Ba3SrO2Br4 (Cm)

This crystal was built from Sr2OI2 (C2/c) by replacing 75% of the Sr by Ba in an ordered pattern, then replacing I by Br.

Method
Structure relaxed by PBE in the program VASP. Also run on that structure: the hybrid HSE06@PBE (GPAW) and r2SCAN (VASP). Relaxed separately: the machine-learned potential MACE-MPA-0.

Computing times, on virtual CPUs of a shared server
Method | k-points | One run
PBE (VASP) | 4×4×4 | not given
r2SCAN (VASP) | 4×4×4 | not given
HSE06@PBE (GPAW) | 2×2×2 | 3.1 min on 4 CPUs
MACE-MPA-0 | n/a | under 1 s on 1 CPU
One run is the wall time to compute the 10-atom cell from scratch, at fixed geometry with those k-points, plus any analysis of its bands, orbitals and charges, which differs between methods.

The formation energy's elemental references include the Br2 molecule.

Structure
Monoclinic, Cm (No. 8), with a = 14.683 Å, b = 6.656 Å, c = 7.494 Å, β = 119.1°
O 4b (0.4950, 0.246, 0.499)
Ba 2a (0.5964, 0, 0.404), 2a (0.8988, 0, 0.217), 2a (0.0957, 0, 0.783)
Sr 2a (0.4097, 0, 0.597)
Br 2a (0.1606, 0, 0.310), 2a (0.6392, 0, 0.991), 2a (0.8527, 0, 0.716), 2a (0.3570, 0, 0.983)

Ba has 6 Br at 3.33 to 4.13 and 2 O at 2.53 to 2.55 Å; Sr has 3 Br at 3.22 to 3.34 and 2 O at 2.38 Å.

Properties
Property | Method and value
Band gap (eV) | PBE gives 3.32, HSE06@PBE gives 4.68, r2SCAN gives 3.79
Formation energy (eV/atom) | PBE gives −2.470, MACE-MPA-0 gives −2.558
Volume per atom (Å³) | PBE gives 32.01, MACE-MPA-0 gives 32.11
Harmonic-mean electron mass (m_e) | PBE gives 0.365

In PBE the gap is indirect; the valence edge is mainly O p and Br p.

Stability
At 0 K, MACE-MPA-0 finds a vibration that is very soft or unstable.